Relaxed structures: Ga3PAs2

In Ga3PAs2, every Ga atom was replaced by Al or In. Each began in the structure of Ga3PAs2, and the atoms and the lattice relaxed within its symmetry.

Ga3PAs2 (Pmm2), relaxed in r2SCAN (our DFT code):
{"group": "Pmm2", "cell": {"a": 3.956, "b": 11.875, "c": 5.588}, "sites": [["As", "1a", 0, 0, 0.2498], ["As", "1d", 0.5, 0.5, 0.7493], ["As", "2h", 0.5, 0.1697, 0.7503], ["Ga", "1b", 0, 0.5, 0.0064], ["Ga", "1c", 0.5, 0, 0.5048], ["Ga", "2g", 0, 0.1723, 0.0054], ["Ga", "2h", 0.5, 0.3345, 0.4892], ["P", "2g", 0, 0.3357, 0.2499]]}

Ga3PAs2 (Pmm2), relaxed in N12 (VASP):
{"group": "Pmm2", "cell": {"a": 3.937, "b": 11.82, "c": 5.563}, "sites": [["As", "1a", 0, 0, 0.25], ["As", "1d", 0.5, 0.5, 0.7491], ["As", "2h", 0.5, 0.17, 0.7503], ["Ga", "1b", 0, 0.5, 0.0067], ["Ga", "1c", 0.5, 0, 0.5054], ["Ga", "2g", 0, 0.1727, 0.0058], ["Ga", "2h", 0.5, 0.3347, 0.4883], ["P", "2g", 0, 0.3359, 0.2499]]}

Al3PAs2 (Pmm2), relaxed in PBEsol (our DFT code):
{"group": "Pmm2", "cell": {"a": 3.964, "b": 11.901, "c": 5.599}, "sites": [["Al", "1b", 0, 0.5, 0.0061], ["Al", "1c", 0.5, 0, 0.5049], ["Al", "2g", 0, 0.1722, 0.0055], ["Al", "2h", 0.5, 0.3346, 0.4892], ["As", "1a", 0, 0, 0.2494], ["As", "1d", 0.5, 0.5, 0.7492], ["As", "2h", 0.5, 0.1698, 0.7503], ["P", "2g", 0, 0.3358, 0.2501]]}

Al3PAs2 (Pmm2), relaxed in N12 (VASP):
{"group": "Pmm2", "cell": {"a": 3.926, "b": 11.787, "c": 5.544}, "sites": [["Al", "1b", 0, 0.5, 0.0069], ["Al", "1c", 0.5, 0, 0.505], ["Al", "2g", 0, 0.1728, 0.006], ["Al", "2h", 0.5, 0.3347, 0.4884], ["As", "1a", 0, 0, 0.2491], ["As", "1d", 0.5, 0.5, 0.7492], ["As", "2h", 0.5, 0.17, 0.7502], ["P", "2g", 0, 0.336, 0.2503]]}

In3PAs2 (Pmm2), relaxed in PBEsol (our DFT code):
{"group": "Pmm2", "cell": {"a": 4.253, "b": 12.785, "c": 6.013}, "sites": [["As", "1a", 0, 0, 0.2487], ["As", "1d", 0.5, 0.5, 0.7491], ["As", "2h", 0.5, 0.1696, 0.75], ["In", "1b", 0, 0.5, 0.0058], ["In", "1c", 0.5, 0, 0.505], ["In", "2g", 0, 0.1721, 0.0058], ["In", "2h", 0.5, 0.3346, 0.4897], ["P", "2g", 0, 0.3358, 0.2502]]}

In3PAs2 (Pmm2), relaxed in N12 (VASP):
{"group": "Pmm2", "cell": {"a": 4.241, "b": 12.739, "c": 5.994}, "sites": [["As", "1a", 0, 0, 0.2488], ["As", "1d", 0.5, 0.5, 0.7492], ["As", "2h", 0.5, 0.1699, 0.7501], ["In", "1b", 0, 0.5, 0.0064], ["In", "1c", 0.5, 0, 0.5049], ["In", "2g", 0, 0.1726, 0.0059], ["In", "2h", 0.5, 0.3347, 0.4889], ["P", "2g", 0, 0.336, 0.2504]]}

Al3PAs2 (Pmm2), held on the lattice of Ga3PAs2, relaxed in r2SCAN (our DFT code):
{"group": "Pmm2", "cell": {"a": 3.956, "b": 11.875, "c": 5.588}, "sites": [["Al", "1b", 0, 0.5, 0.006], ["Al", "1c", 0.5, 0, 0.5046], ["Al", "2g", 0, 0.1719, 0.0052], ["Al", "2h", 0.5, 0.3345, 0.4897], ["As", "1a", 0, 0, 0.2496], ["As", "1d", 0.5, 0.5, 0.7492], ["As", "2h", 0.5, 0.1696, 0.7503], ["P", "2g", 0, 0.3356, 0.25]]}

Al3PAs2 (Pmm2), held on the lattice of Ga3PAs2, relaxed in PBEsol (our DFT code):
{"group": "Pmm2", "cell": {"a": 3.949, "b": 11.858, "c": 5.576}, "sites": [["Al", "1b", 0, 0.5, 0.0061], ["Al", "1c", 0.5, 0, 0.5049], ["Al", "2g", 0, 0.1722, 0.0056], ["Al", "2h", 0.5, 0.3346, 0.4892], ["As", "1a", 0, 0, 0.2493], ["As", "1d", 0.5, 0.5, 0.7492], ["As", "2h", 0.5, 0.1698, 0.7503], ["P", "2g", 0, 0.3358, 0.2502]]}

Al3PAs2 (Pmm2), held on the lattice of Ga3PAs2, relaxed in N12 (VASP):
{"group": "Pmm2", "cell": {"a": 3.937, "b": 11.82, "c": 5.563}, "sites": [["Al", "1b", 0, 0.5, 0.007], ["Al", "1c", 0.5, 0, 0.505], ["Al", "2g", 0, 0.1728, 0.0059], ["Al", "2h", 0.5, 0.3347, 0.4884], ["As", "1a", 0, 0, 0.2492], ["As", "1d", 0.5, 0.5, 0.7492], ["As", "2h", 0.5, 0.17, 0.7502], ["P", "2g", 0, 0.336, 0.2503]]}
